Crystal record: BaCr2P4O14 (P-1)

The starting structure is Materials Project mp-1192170.

VASP relaxed the atoms and the lattice in PBE+U, with PBE PAW potentials (O, P, Cr_pv, Ba_sv_GW), a 520 eV cutoff, Gaussian smearing of 0.05 eV, U = 3.7 eV on Cr d and 4×4×3 k-points along the computed cell's own vectors. r2SCAN was run once at that geometry, with no U, from the same starting spins. Its potential for Cr has the 3p shell in the core. The spins are collinear and spin–orbit coupling is left out, so no moment has an orbital part. An atom's moment is the part within a sphere round it, so the atoms' moments needn't add up to the cell's. In a test, such moments on V to Ni lay typically 0.2 to 0.4 μB from measured ordered moments. In a test, a search of spin orders like the one below ended with antiparallel spins for three in four known antiferromagnets, and with parallel ones for seven in eight ferromagnets.

Computing times, on virtual CPUs of a shared Intel Xeon server
Method | k-points | Work | Runs | Total CPU time
PBE+U (VASP) | 4×4×3 | 1 cell of 21 atoms, relaxed | 3 | 64 min
r2SCAN (VASP) | 4×4×3 | 1 cell of 21 atoms, fixed geometry | 1 | 48 min
A total includes any relaxation, mostly from another method's geometry, and further runs for band edges, spin states, other properties or references, whose cells and meshes can differ.

The PBE+U formation energy is against the pure elements, each relaxed by the same method but with no U on Cr. It includes the fitted corrections of Wang et al. (2021) that the Materials Project uses: −0.687 eV for each O and −1.999 eV for each Cr. In a test on known compounds, such values lay typically 0.05 eV per atom from measured enthalpies, and over 0.18 in one case of ten. It doesn't show whether the crystal is stable against other compounds.

Property | Method and value
Net spin moment of the 21-atom cell | PBE+U gives 6.00 μB, r2SCAN gives 6.00 μB
Formation energy | PBE+U gives −2.809 eV/atom
Volume | PBE+U gives 13.78 Å³ per atom

In PBE+U the state given has parallel spins, and a gap at the computed k-points. Its spins started with sizes of 4 μB on Cr. The crystal was first relaxed from a start with parallel spins, and one other pattern of signs was then tried at that geometry. The first state is the one given. The other had antiparallel spins that cancel, and lay within 1 meV per atom of Cr of it, above or below. So small a difference leaves the true order open. The relaxation kept the symmetry of the atoms and their starting spins. Any distortions of under 0.02 Å were then averaged out.

The crystal is triclinic, P-1 (No. 2), with a = 6.238 Å, b = 6.288 Å, c = 7.949 Å, α = 96.6°, β = 101.5°, γ = 105.7°. These and the sites are of the conventional cell, and the computed one has 21 atoms.

Element | Site | Position | Spin moment in PBE+U (μB) | Spin moment in r2SCAN (μB)
O | 2i | 0.0657, 0.6790, 0.2697 | −0.01 | 0.00
O | 2i | 0.3142, 0.3607, 0.2378 | −0.01 | 0.00
O | 2i | 0.3281, 0.3031, 0.8374 | −0.01 | 0.00
O | 2i | 0.4258, 0.0167, 0.2163 | −0.01 | 0.00
O | 2i | 0.4686, 0.2345, 0.5207 | 0.00 | 0.01
O | 2i | 0.7401, 0.3932, 0.3399 | 0.00 | 0.00
O | 2i | 0.7838, 0.3607, 0.0310 | −0.01 | 0.00
P | 2i | 0.1831, 0.4643, 0.8064 | 0.00 | 0.01
P | 2i | 0.4807, 0.2450, 0.3344 | 0.00 | 0.01
Cr | 2i | 0.3737, 0.6888, 0.2278 | 2.91 | 2.87
Ba | 1a | 0, 0, 0 | 0.00 | 0.00